Relaxed structures from a DFT study of 3C-SiC (F-43m) with Sn on 3.7% of the Si sites (1.8×10²¹ cm⁻³); periodic array of neutral dopants, at the undoped r2SCAN lattice

They can include metastable forms, forms that only their symmetry keeps from distorting, and reference structures, such as a clean host or a free molecule. Many lattices were held, and may come from another functional.

A doped cell (SnSi26C27), relaxed in r2SCAN on the undoped crystal's lattice:
{"group": "F-43m", "cell": {"a": 13.07}, "sites": [["C", "4c", 0.25, 0.25, 0.25], ["C", "16e", 0.0834, 0.0834, 0.5834], ["C", "16e", 0.0915, 0.0915, 0.9085], ["C", "24g", 0.0835, 0.25, 0.75], ["C", "48h", 0.0833, 0.0833, 0.2498], ["Si", "16e", 0.1667, 0.1667, 0.3333], ["Si", "16e", 0.1667, 0.1667, 0.6667], ["Si", "24f", 0, 0, 0.3333], ["Si", "48h", 0.0007, 0.1683, 0.8317], ["Sn", "4a", 0, 0, 0]]}
